Crystal record: Cs2NaLi2Br5 (C2/m)

Cs2NaLi2Br5 was modelled from Cs2Li3Br5 (C2/m) by replacing 33.3% of the Li by Na in an ordered pattern.

Structure relaxed by HSE06 in the program VASP. Also run on that structure: MGGAC (VASP). Relaxed separately: r2SCAN (VASP) and the machine-learned potential PET-OMat-S+D3(BJ).

Computing times, on virtual CPUs of a shared Intel Xeon server
Method | k-points | One run
HSE06 (VASP) | 3×3×3 | 6.3 min on 12 CPUs
r2SCAN (VASP) | 6×6×6 | 4.8 min on 8 CPUs
MGGAC (VASP) | 6×6×6 | 11 min on 2 CPUs
r2SCAN0 (VASP) | 3×3×3 | 5.8 min on 16 CPUs
PET-OMat-S+D3(BJ) | n/a | under 1 s on 1 CPU
One run is the wall time to compute the 10-atom cell from scratch, at fixed geometry with those k-points, plus any analysis of its bands, orbitals and charges, which differs between methods. Semilocal runs correct the energies, forces and stresses of HSE06 (VASP) for a coarse k-mesh, and a single run's time leaves them out.

The formation energy's elemental references include the Br2 molecule. MGGAC is a meta-GGA whose exchange comes from a model hole and depends on the kinetic energy density alone. The HSE06 k-mesh is coarse, which can put its gap about 0.1 eV off.

data_Cs2NaLi2Br5
_symmetry_space_group_name_H-M 'C2/m'
_symmetry_Int_Tables_number 12
_cell_length_a 15.811
_cell_length_b 4.47
_cell_length_c 10.435
_cell_angle_alpha 90
_cell_angle_beta 115.69
_cell_angle_gamma 90
loop_
_atom_site_label
_atom_site_fract_x
_atom_site_fract_y
_atom_site_fract_z
Na1 0 0 0
Li1 0.5483 0 0.3009
Br1 0 0.5 0.5
Br2 0.1336 0 0.3104
Br3 0.3998 0 0.0737
Cs1 0.189 0 0.725

Na has 6 Br at 3.00 to 3.03 Å; Li has 4 Br at 2.51 to 2.59 Å.

Band gap (eV): HSE06 gives 5.60, r2SCAN gives 5.16, MGGAC gives 6.09
Formation energy (eV/atom): HSE06 gives −1.841, r2SCAN gives −1.988, PET-OMat-S+D3(BJ) gives −1.908
Volume per atom (Å³): HSE06 gives 33.23, r2SCAN gives 32.51, PET-OMat-S+D3(BJ) gives 31.64
Bulk modulus (GPa): PET-OMat-S+D3(BJ) gives 16
Harmonic-mean electron mass (m_e): r2SCAN gives 0.369
Harmonic-mean hole mass (m_e): r2SCAN gives 1.36

In HSE06 the gap is direct; the valence edge is mainly Br p.

At 0 K, PET-OMat-S+D3(BJ) finds no imaginary vibration in a supercell of 80 atoms.